Crystal record: Sr2YCo13B2 (P6/mmm)

The starting structure is that of Y3Co13B2 (P6/mmm), with the Y on one of its sites replaced by Sr.

Method
VASP relaxed the atoms and the lattice in PBE, with PBE PAW potentials (B, Co, Sr_sv, Y_sv), a 520 eV cutoff, Gaussian smearing of 0.1 eV and 6×6×3 k-points along the computed cell's own vectors. The spins are collinear and spin–orbit coupling is left out, so no moment has an orbital part. An atom's moment is the part within a sphere round it, so the atoms' moments needn't add up to the cell's. In a test, such moments on V to Ni lay typically 0.2 to 0.4 μB from measured ordered moments.

Computing times, on virtual CPUs of a shared Intel Xeon server
Method | k-points | Work | Runs | Total CPU time
PBE (VASP) | 6×6×3 | 1 cell of 18 atoms, relaxed | 5 | 5.3 h
A total includes any relaxation, mostly from another method's geometry, and further runs for band edges, spin states, other properties or references, whose cells and meshes can differ.

The PBE formation energy is against the pure elements, each relaxed by the same method, and has no fitted corrections. In a test on known compounds, such values lay typically 0.05 eV per atom from measured enthalpies, and over 0.18 in one case of ten. It doesn't show whether the crystal is stable against other compounds.

Structure
The crystal is hexagonal (P6/mmm). Its 18-atom cell in POSCAR format:
Sr2YCo13B2
1.0
5.1261 0 0
-2.563 4.4393 0
0 0 10.6267
B Co Sr Y
2 13 2 1
Direct
0.3333 0.6667 0
0.6667 0.3333 0
0 0.5 0.1316
0.5 0 0.1316
0.5 0.5 0.1316
0 0.5 0.8684
0.5 0 0.8684
0.5 0.5 0.8684
0.3333 0.6667 0.3174
0.6667 0.3333 0.3174
0.6667 0.3333 0.6826
0.3333 0.6667 0.6826
0 0.5 0.5
0.5 0 0.5
0.5 0.5 0.5
0 0 0.323
0 0 0.677
0 0 0

Spin moments in μB, in the same order of atoms:
PBE: −0.05 −0.05 0.84 0.84 0.84 0.84 0.84 0.84 1.74 1.74 1.74 1.74 1.61 1.61 1.61 −0.08 −0.08 −0.22

Results
Property | Method and value
Net spin moment of the 18-atom cell | PBE gives 15.71 μB
Formation energy | PBE gives −0.024 eV/atom
Volume | PBE gives 13.43 Å³ per atom

In PBE the state given has parallel spins, and no gap or one of under 0.1 eV. Its spins started with sizes of 2.5 μB on Co. The crystal was first relaxed from a start with parallel spins, and two other patterns of signs were then tried at that geometry. Both ended with much the same moments as the first. An order that wasn't tried may lie lower. The relaxation kept the symmetry of the atoms and their starting spins. Any distortions of under 0.02 Å were then averaged out.